Relaxed structures: TaSi4C5

In TaSi4C5, one Ta atom in 4 was replaced by Ti or Lu. All runs used one cell of 40 atoms, in which the atoms and the lattice relaxed.

TaSi4C5 (P3m1), relaxed in PBEsol (VASP):
{"group": "P3m1", "cell": {"a": 3.134, "c": 13.063}, "sites": [["C", "1a", 0, 0, 0.0679], ["C", "1a", 0, 0, 0.4501], ["C", "1b", "1/3", "2/3", 0.6418], ["C", "1c", "2/3", "1/3", 0.2575], ["C", "1c", "2/3", "1/3", 0.8333], ["Si", "1a", 0, 0, 0.2118], ["Si", "1a", 0, 0, 0.5967], ["Si", "1b", "1/3", "2/3", 0.7888], ["Si", "1c", "2/3", "1/3", 0.4046], ["Ta", "1c", "2/3", "1/3", 0.9976]]}

Ti substituting for Ta in TaSi4C5 (P3m1), 1 in 4, spin-polarized, relaxed in PBEsol (VASP):
{"group": "P3m1", "cell": {"a": 6.263, "c": 13.01}, "sites": [["C", "1a", 0, 0, 0.1641], ["C", "1a", 0, 0, 0.7427], ["C", "1b", "1/3", "2/3", 0.5499], ["C", "1b", "1/3", "2/3", 0.9341], ["C", "1c", "2/3", "1/3", 0.3577], ["C", "3d", 0.1666, 0.3332, 0.3574], ["C", "3d", 0.3296, 0.1648, 0.9335], ["C", "3d", 0.3334, 0.1667, 0.55], ["C", "3d", 0.5001, 0.0001, 0.1657], ["C", "3d", 0.5001, 0.0001, 0.7436], ["Si", "1a", 0, 0, 0.5957], ["Si", "1b", "1/3", "2/3", 0.4028], ["Si", "1b", "1/3", "2/3", 0.7892], ["Si", "1c", "2/3", "1/3", 0.2102], ["Si", "3d", 0.1658, 0.3315, 0.2099], ["Si", "3d", 0.3319, 0.166, 0.7897], ["Si", "3d", 0.3335, 0.1667, 0.4031], ["Si", "3d", 0.5, 0.0001, 0.596], ["Ta", "3d", 0.5019, 0.0037, 0.0019], ["Ti", "1a", 0, 0, 0.0011]]}

Lu substituting for Ta in TaSi4C5 (P3m1), 1 in 4, relaxed in PBEsol (VASP):
{"group": "P3m1", "cell": {"a": 6.291, "c": 13.116}, "sites": [["C", "1a", 0, 0, 0.1782], ["C", "1a", 0, 0, 0.7426], ["C", "1b", "1/3", "2/3", 0.5504], ["C", "1b", "1/3", "2/3", 0.9318], ["C", "1c", "2/3", "1/3", 0.3578], ["C", "3d", 0.0003, 0.5002, 0.7412], ["C", "3d", 0.168, 0.336, 0.3595], ["C", "3d", 0.3332, 0.1666, 0.5497], ["C", "3d", 0.3489, 0.1744, 0.9288], ["C", "3d", 0.5005, 0.001, 0.1652], ["Lu", "1a", 0, 0, 0.0078], ["Si", "1a", 0, 0, 0.5956], ["Si", "1b", "1/3", "2/3", 0.4055], ["Si", "1b", "1/3", "2/3", 0.7872], ["Si", "1c", "2/3", "1/3", 0.2103], ["Si", "3d", 0.0002, 0.5001, 0.5954], ["Si", "3d", 0.167, 0.3341, 0.2136], ["Si", "3d", 0.3337, 0.1668, 0.4038], ["Si", "3d", 0.3344, 0.1672, 0.7872], ["Ta", "3d", 0.5023, 0.0046, 0.9999]]}
